Crystal record: MgZnZr4O10 (Amm2)

This crystal was built from MgGe2O5 (Cmcm; itself made from MgTi2O5 by substitution) by replacing 50% of the Mg by Zn in an ordered pattern, then replacing Ge by Zr.

PBE: plane-wave DFT, gave the structure
HSE03: hybrid DFT, at the PBE geometry
SevenNet-0: machine-learned potential, relaxed for itself

Computing times, on virtual CPUs of a shared Intel Xeon (Granite Rapids) server
Method | k-points | One run
PBE | 3×7×7 | 3 min on 1 CPU
r2SCAN | 3×7×7 | 2.2 min on 1 CPU
HSE03 | 1×4×4 | 5.5 min on 1 CPU
SevenNet-0 | n/a | under 1 s on 1 CPU
One run is the wall time to compute the 16-atom cell from scratch, at fixed geometry with those k-points, plus any analysis of its bands, orbitals and charges, which differs between methods.

In PBE, the valence edge lies off the points of symmetry and was only roughly located, which at times puts the hole mass 10% or more off.

The crystal is orthorhombic (Amm2). Its primitive cell in POSCAR format:
MgZnZr4O10
1.0
0 0 10.6107
1.9976 5.2181 0
-1.9976 5.2181 0
O Zn Mg Zr
10 1 1 4
Direct
0.5613 0.3074 0.3074
0.4304 0.6945 0.6945
0.0696 0.6945 0.6945
0.9387 0.3074 0.3074
0.6116 0.0483 0.0483
0.3865 0.9521 0.9521
0.75 0.7729 0.7729
0.25 0.23 0.23
0.8884 0.0483 0.0483
0.1135 0.9521 0.9521
0.75 0.1771 0.1771
0.25 0.8163 0.8163
0.5674 0.8623 0.8623
0.4294 0.1373 0.1373
0.9326 0.8623 0.8623
0.0706 0.1373 0.1373

At 0 K, PBE finds no imaginary vibration at the zone centre.

Band gap (eV): PBE gives 4.27, HSE03 gives 5.66
Formation energy (eV/atom): PBE gives −3.036, SevenNet-0 gives −3.006
Volume per atom (Å³): PBE gives 13.83, SevenNet-0 gives 14.00
Bulk modulus (GPa): PBE gives 144, SevenNet-0 gives 141
Harmonic-mean electron mass (m_e): PBE gives 1.786
Harmonic-mean hole mass (m_e): PBE gives 3.19

In PBE the gap is indirect; the valence edge is mainly O p; the conduction edge is mainly Zr d.